Monoclinic HfVO4 from first principles

This crystal was built from HfTiO4 (Cm; itself made from TiO2 by substitution) by replacing Ti by V.

Method
The geometry is from PBEsol (VASP, 520 eV cutoff) under symmetry constraints. Single-point runs followed with mBJ (VASP) and local-orbital PBEsol+U (SIESTA; U = 3.5 eV on Ti 3d, U = 3 eV on V 3d).

Computing times, on virtual CPUs of a shared server
Method | k-points | One run
PBEsol (VASP) | 6×6×4 | not given
PBEsol+U (SIESTA) | 6×6×4 | 6.6 min on 4 CPUs
mBJ (VASP) | 6×6×4 | not given
One run is the wall time to compute the 12-atom cell from scratch, at fixed geometry with those k-points, plus any analysis of its bands, orbitals and charges, which differs between methods.

The spins were started parallel, and another order may lie lower.

Structure
data_HfVO4
_symmetry_space_group_name_H-M 'Cm'
_symmetry_Int_Tables_number 8
_cell_length_a 12.716
_cell_length_b 3.854
_cell_length_c 6.614
_cell_angle_alpha 90
_cell_angle_beta 106.58
_cell_angle_gamma 90
loop_
_atom_site_label
_atom_site_fract_x
_atom_site_fract_y
_atom_site_fract_z
O1 0.9498 0 0.6372
O2 0.3609 0 0.2779
O3 0.8604 0 0.9733
O4 0.0623 0 0.3783
O5 0.2556 0 0.653
O6 0.1333 0 0.9914
O7 0.746 0 0.3682
O8 0.6415 0 0.7056
V1 0.7911 0 0.7145
V2 0.0977 0 0.71
Hf1 0.1979 0 0.2927
Hf2 0.9037 0 0.298

Hf has 6 O at 1.93 to 2.28 Å; V has 6 O at 1.69 to 2.22 Å.

Stability
At 0 K, the machine-learned potential PET-OMat-S finds no imaginary vibration at the zone centre.

Properties
Method | Band gap (eV) | Formation energy (eV/atom) | Spin moment per atom (μB) | Volume per atom (Å³)
PBEsol | 0.22 | −2.951 | 0.17 | 12.95
mBJ | 2.04 | n/a | 0.17 | n/a
PBEsol+U | 1.37 | n/a | 0.17 | n/a

The PBEsol gap is so narrow that the bands may be crossed or inverted.